Relaxed structures: Sb4SSeTe4

In Sb4SSeTe4, one S atom in 4 was replaced by O, Cl or As. All runs used one cell of 40 atoms, in which the atoms and the lattice relaxed.

Sb4SSeTe4 (R3m), relaxed in r2SCAN+D3(BJ):
{"group": "R3m", "cell": {"a": 4.17, "c": 60.093}, "sites": [["S", "3a", 0, 0, 0.0024], ["Sb", "3a", 0, 0, 0.1988], ["Sb", "3a", 0, 0, 0.3081], ["Sb", "3a", 0, 0, 0.6964], ["Sb", "3a", 0, 0, 0.7982], ["Se", "3a", 0, 0, 0.3876], ["Te", "3a", 0, 0, 0.1026], ["Te", "3a", 0, 0, 0.4987], ["Te", "3a", 0, 0, 0.6125], ["Te", "3a", 0, 0, 0.8945]]}

Sb4SSeTe4 (R3m), relaxed in rVV10:
{"group": "R3m", "cell": {"a": 4.271, "c": 59.67}, "sites": [["S", "3a", 0, 0, 0.9973], ["Sb", "3a", 0, 0, 0.2031], ["Sb", "3a", 0, 0, 0.3026], ["Sb", "3a", 0, 0, 0.6926], ["Sb", "3a", 0, 0, 0.8004], ["Se", "3a", 0, 0, 0.6107], ["Te", "3a", 0, 0, 0.104], ["Te", "3a", 0, 0, 0.3888], ["Te", "3a", 0, 0, 0.5014], ["Te", "3a", 0, 0, 0.8992]]}

Sb4SSeTe4 (R3m), relaxed in r2SCAN+rVV10:
{"group": "R3m", "cell": {"a": 4.175, "c": 60.129}, "sites": [["S", "3a", 0, 0, 0.0024], ["Sb", "3a", 0, 0, 0.1988], ["Sb", "3a", 0, 0, 0.3081], ["Sb", "3a", 0, 0, 0.6965], ["Sb", "3a", 0, 0, 0.7981], ["Se", "3a", 0, 0, 0.3877], ["Te", "3a", 0, 0, 0.1026], ["Te", "3a", 0, 0, 0.4987], ["Te", "3a", 0, 0, 0.6125], ["Te", "3a", 0, 0, 0.8946]]}

O substituting for S in Sb4SSeTe4 (R3m), 1 in 4, relaxed in r2SCAN+D3(BJ):
40
Lattice="8.3913 0 0 4.1956 7.3179 0.0305 -4.1956 -2.3591 19.7875" pbc="T T T"
Sb 4.199 4.955 1.208
Sb 2.163 1.262 1.519
Sb 6.234 1.262 1.519
Sb 8.394 4.921 1.679
Te 4.199 2.482 3.134
Te 6.327 6.164 3.237
Te 10.462 6.164 3.237
Te 8.394 2.544 3.307
Te 0.003 0.081 6.235
Te 4.199 0.071 6.264
Te 2.103 3.737 6.258
Te 6.294 3.737 6.258
Sb 2.107 1.292 7.986
Sb 6.29 1.292 7.986
Sb 4.199 4.945 7.973
Sb 8.394 4.966 8.014
Te -2.087 -1.146 9.958
Te 2.093 -1.146 9.958
Te 0.003 2.507 9.996
Te 4.199 2.526 9.961
Sb 0.003 0.089 12.019
Sb 4.199 0.069 11.95
Sb 2.099 3.731 12.01
Sb 6.298 3.731 12.01
Te 2.112 1.285 13.711
Te 6.285 1.285 13.711
Te 8.394 4.974 13.695
Te 4.199 4.94 13.753
Se 0.003 2.589 16.445
Se -2.266 -1.198 16.643
Se 2.272 -1.198 16.643
Se 4.199 2.302 16.719
Sb 4.199 0.079 18.03
Sb 0.003 -0.063 18.073
Sb 1.803 3.663 18.102
Sb 6.594 3.663 18.102
O 0.003 4.032 19.298
S -1.851 1.277 19.643
S 1.856 1.277 19.643
S 0.003 -2.097 19.743

O substituting for S in Sb4SSeTe4 (R3m), 1 in 4, relaxed in rVV10:
40
Lattice="8.5545 0 0 4.2773 7.4754 0.0281 -4.2773 -2.416 19.6655" pbc="T T T"
Sb 4.28 5.091 1.239
Sb 2.212 1.289 1.556
Sb 6.349 1.289 1.556
Sb 8.557 5.028 1.667
Te 4.28 2.551 3.212
Te 8.557 2.574 3.331
Te 6.422 6.296 3.279
Te 10.693 6.296 3.279
Te 4.28 0.048 6.127
Te 0.003 0.066 6.106
Te 2.139 3.799 6.122
Te 6.421 3.799 6.122
Sb 2.149 1.299 7.886
Sb 6.412 1.299 7.886
Sb 4.28 5.03 7.869
Sb 8.557 5.057 7.92
Te -2.123 -1.186 9.902
Te 2.129 -1.186 9.902
Te 0.003 2.545 9.943
Te 4.28 2.566 9.907
Sb 4.28 0.052 11.949
Sb 0.003 0.077 12.03
Sb 2.142 3.794 12.014
Sb 6.418 3.794 12.014
Te 2.16 1.304 13.744
Te 6.4 1.304 13.744
Te 8.557 5.069 13.728
Te 4.28 5.033 13.794
Se 0.003 2.591 16.271
Se -2.261 -1.189 16.415
Se 2.267 -1.189 16.415
Se 4.28 2.435 16.509
Sb 4.28 0.121 17.832
Sb 0.003 -0.063 17.889
Sb 1.863 3.74 17.96
Sb 6.697 3.74 17.96
O 0.003 4.137 19.205
S -1.957 1.344 19.516
S 1.963 1.344 19.516
S 0.003 -2.203 19.59

O substituting for S in Sb4SSeTe4 (R3m), 1 in 4, relaxed in r2SCAN+rVV10:
40
Lattice="8.3995 0 0 4.1997 7.322 0.0298 -4.1997 -2.3624 19.7864" pbc="T T T"
Sb 4.203 4.962 1.21
Sb 2.165 1.263 1.513
Sb 6.24 1.263 1.513
Sb 8.402 4.925 1.672
Te 4.203 2.485 3.133
Te 6.334 6.168 3.238
Te 10.471 6.168 3.238
Te 8.402 2.546 3.306
Te 0.003 0.078 6.229
Te 4.203 0.068 6.258
Te 2.105 3.736 6.253
Te 6.3 3.736 6.253
Sb 2.109 1.289 7.983
Sb 6.297 1.289 7.983
Sb 4.203 4.944 7.972
Sb 8.402 4.965 8.012
Te -2.089 -1.151 9.96
Te 2.095 -1.151 9.96
Te 0.003 2.504 9.997
Te 4.203 2.523 9.961
Sb 0.003 0.085 12.023
Sb 4.203 0.065 11.954
Sb 2.101 3.729 12.013
Sb 6.304 3.729 12.013
Te 2.115 1.282 13.719
Te 6.29 1.282 13.719
Te 8.402 4.973 13.7
Te 4.203 4.938 13.76
Se 0.003 2.59 16.443
Se -2.269 -1.197 16.636
Se 2.275 -1.197 16.636
Se 4.203 2.307 16.717
Sb 4.203 0.08 18.03
Sb 0.003 -0.06 18.068
Sb 1.805 3.669 18.102
Sb 6.601 3.669 18.102
O 0.003 4.038 19.296
S -1.852 1.278 19.641
S 1.858 1.278 19.641
S 0.003 -2.099 19.737

Cl substituting for S in Sb4SSeTe4 (R3m), 1 in 4, relaxed in r2SCAN+D3(BJ):
{"group": "R3m", "cell": {"a": 8.468, "c": 59.688}, "sites": [["Cl", "3a", 0, 0, 0.9981], ["S", "9b", 0.1842, 0.3684, 0.3299], ["Sb", "3a", 0, 0, 0.2015], ["Sb", "3a", 0, 0, 0.3016], ["Sb", "3a", 0, 0, 0.6889], ["Sb", "3a", 0, 0, 0.8015], ["Sb", "9b", 0.0007, 0.5004, 0.2018], ["Sb", "9b", 0.0009, 0.5004, 0.8016], ["Sb", "9b", 0.0165, 0.5083, 0.3025], ["Sb", "9b", 0.1672, 0.3345, 0.0279], ["Se", "3a", 0, 0, 0.6111], ["Se", "9b", 0.1758, 0.3516, 0.9457], ["Te", "3a", 0, 0, 0.1063], ["Te", "3a", 0, 0, 0.3887], ["Te", "3a", 0, 0, 0.5015], ["Te", "3a", 0, 0, 0.8972], ["Te", "9b", 0.0004, 0.5002, 0.8968], ["Te", "9b", 0.0005, 0.5002, 0.5012], ["Te", "9b", 0.1668, 0.3336, 0.4393], ["Te", "9b", 0.1697, 0.3394, 0.7212]]}

Cl substituting for S in Sb4SSeTe4 (R3m), 1 in 4, relaxed in rVV10:
{"group": "R3m", "cell": {"a": 8.637, "c": 59.214}, "sites": [["Cl", "3a", 0, 0, 0.9975], ["S", "9b", 0.1781, 0.3562, 0.3303], ["Sb", "3a", 0, 0, 0.2027], ["Sb", "3a", 0, 0, 0.3012], ["Sb", "3a", 0, 0, 0.6907], ["Sb", "3a", 0, 0, 0.8006], ["Sb", "9b", 0.0003, 0.5002, 0.203], ["Sb", "9b", 0.0006, 0.5003, 0.8005], ["Sb", "9b", 0.0141, 0.507, 0.3019], ["Sb", "9b", 0.1688, 0.3375, 0.0279], ["Se", "3a", 0, 0, 0.6098], ["Se", "9b", 0.1719, 0.3437, 0.9442], ["Te", "3a", 0, 0, 0.1044], ["Te", "3a", 0, 0, 0.3897], ["Te", "3a", 0, 0, 0.5015], ["Te", "3a", 0, 0, 0.8992], ["Te", "9b", 0.0005, 0.5003, 0.5012], ["Te", "9b", 0.0006, 0.5003, 0.8988], ["Te", "9b", 0.1669, 0.3337, 0.4374], ["Te", "9b", 0.1679, 0.3358, 0.7224]]}

Cl substituting for S in Sb4SSeTe4 (R3m), 1 in 4, relaxed in r2SCAN+rVV10:
{"group": "R3m", "cell": {"a": 8.473, "c": 59.692}, "sites": [["Cl", "3a", 0, 0, 0.998], ["S", "9b", 0.1837, 0.3674, 0.3299], ["Sb", "3a", 0, 0, 0.2015], ["Sb", "3a", 0, 0, 0.3016], ["Sb", "3a", 0, 0, 0.689], ["Sb", "3a", 0, 0, 0.8015], ["Sb", "9b", 0.0007, 0.5003, 0.2018], ["Sb", "9b", 0.0009, 0.5004, 0.8015], ["Sb", "9b", 0.0163, 0.5081, 0.3025], ["Sb", "9b", 0.1674, 0.3347, 0.0278], ["Se", "3a", 0, 0, 0.6111], ["Se", "9b", 0.1756, 0.3512, 0.9456], ["Te", "3a", 0, 0, 0.1062], ["Te", "3a", 0, 0, 0.3887], ["Te", "3a", 0, 0, 0.5015], ["Te", "3a", 0, 0, 0.8973], ["Te", "9b", 0.0004, 0.5002, 0.8969], ["Te", "9b", 0.0005, 0.5002, 0.5012], ["Te", "9b", 0.1668, 0.3336, 0.4392], ["Te", "9b", 0.1696, 0.3392, 0.7212]]}

As substituting for S in Sb4SSeTe4 (R3m), 1 in 4, relaxed in r2SCAN+D3(BJ):
{"group": "R3m", "cell": {"a": 8.327, "c": 59.814}, "sites": [["As", "3a", 0, 0, 0.9977], ["S", "9b", 0.1772, 0.3543, 0.3301], ["Sb", "3a", 0, 0, 0.2026], ["Sb", "3a", 0, 0, 0.3015], ["Sb", "3a", 0, 0, 0.6904], ["Sb", "3a", 0, 0, 0.8011], ["Sb", "9b", 0.0001, 0.5, 0.2025], ["Sb", "9b", 0.0007, 0.5004, 0.8013], ["Sb", "9b", 0.0053, 0.5026, 0.3033], ["Sb", "9b", 0.0073, 0.5036, 0.6926], ["Se", "3a", 0, 0, 0.6099], ["Se", "9b", 0.1724, 0.3448, 0.9446], ["Te", "3a", 0, 0, 0.1053], ["Te", "3a", 0, 0, 0.3895], ["Te", "3a", 0, 0, 0.5017], ["Te", "3a", 0, 0, 0.8984], ["Te", "9b", 0.0002, 0.5001, 0.5016], ["Te", "9b", 0.0009, 0.5005, 0.1052], ["Te", "9b", 0.167, 0.3341, 0.2315], ["Te", "9b", 0.1677, 0.3354, 0.7212]]}

As substituting for S in Sb4SSeTe4 (R3m), 1 in 4, relaxed in rVV10:
{"group": "R3m", "cell": {"a": 8.528, "c": 59.666}, "sites": [["As", "3a", 0, 0, 0.9975], ["S", "9b", 0.1739, 0.3479, 0.3301], ["Sb", "3a", 0, 0, 0.2037], ["Sb", "3a", 0, 0, 0.3012], ["Sb", "3a", 0, 0, 0.6915], ["Sb", "3a", 0, 0, 0.8003], ["Sb", "9b", 0.0006, 0.5003, 0.8004], ["Sb", "9b", 0.0033, 0.5016, 0.3026], ["Sb", "9b", 0.0056, 0.5028, 0.6932], ["Sb", "9b", 0.1668, 0.3335, 0.5368], ["Se", "3a", 0, 0, 0.6086], ["Se", "9b", 0.1706, 0.3412, 0.9434], ["Te", "3a", 0, 0, 0.1039], ["Te", "3a", 0, 0, 0.3905], ["Te", "3a", 0, 0, 0.5016], ["Te", "3a", 0, 0, 0.8999], ["Te", "9b", 0.0002, 0.5001, 0.5015], ["Te", "9b", 0.0009, 0.5004, 0.1038], ["Te", "9b", 0.1668, 0.3335, 0.7224], ["Te", "9b", 0.1672, 0.3343, 0.233]]}

As substituting for S in Sb4SSeTe4 (R3m), 1 in 4, relaxed in r2SCAN+rVV10:
{"group": "R3m", "cell": {"a": 8.335, "c": 59.872}, "sites": [["As", "3a", 0, 0, 0.9977], ["S", "9b", 0.1769, 0.3538, 0.3301], ["Sb", "3a", 0, 0, 0.2027], ["Sb", "3a", 0, 0, 0.3015], ["Sb", "3a", 0, 0, 0.6905], ["Sb", "3a", 0, 0, 0.8011], ["Sb", "9b", 0.0001, 0.5, 0.2025], ["Sb", "9b", 0.0007, 0.5003, 0.8012], ["Sb", "9b", 0.0051, 0.5025, 0.3033], ["Sb", "9b", 0.0071, 0.5035, 0.6926], ["Se", "3a", 0, 0, 0.6099], ["Se", "9b", 0.1723, 0.3445, 0.9446], ["Te", "3a", 0, 0, 0.1053], ["Te", "3a", 0, 0, 0.3895], ["Te", "3a", 0, 0, 0.5017], ["Te", "3a", 0, 0, 0.8985], ["Te", "9b", 0.0002, 0.5001, 0.5016], ["Te", "9b", 0.0009, 0.5004, 0.1052], ["Te", "9b", 0.167, 0.3341, 0.2316], ["Te", "9b", 0.1676, 0.3353, 0.7212]]}
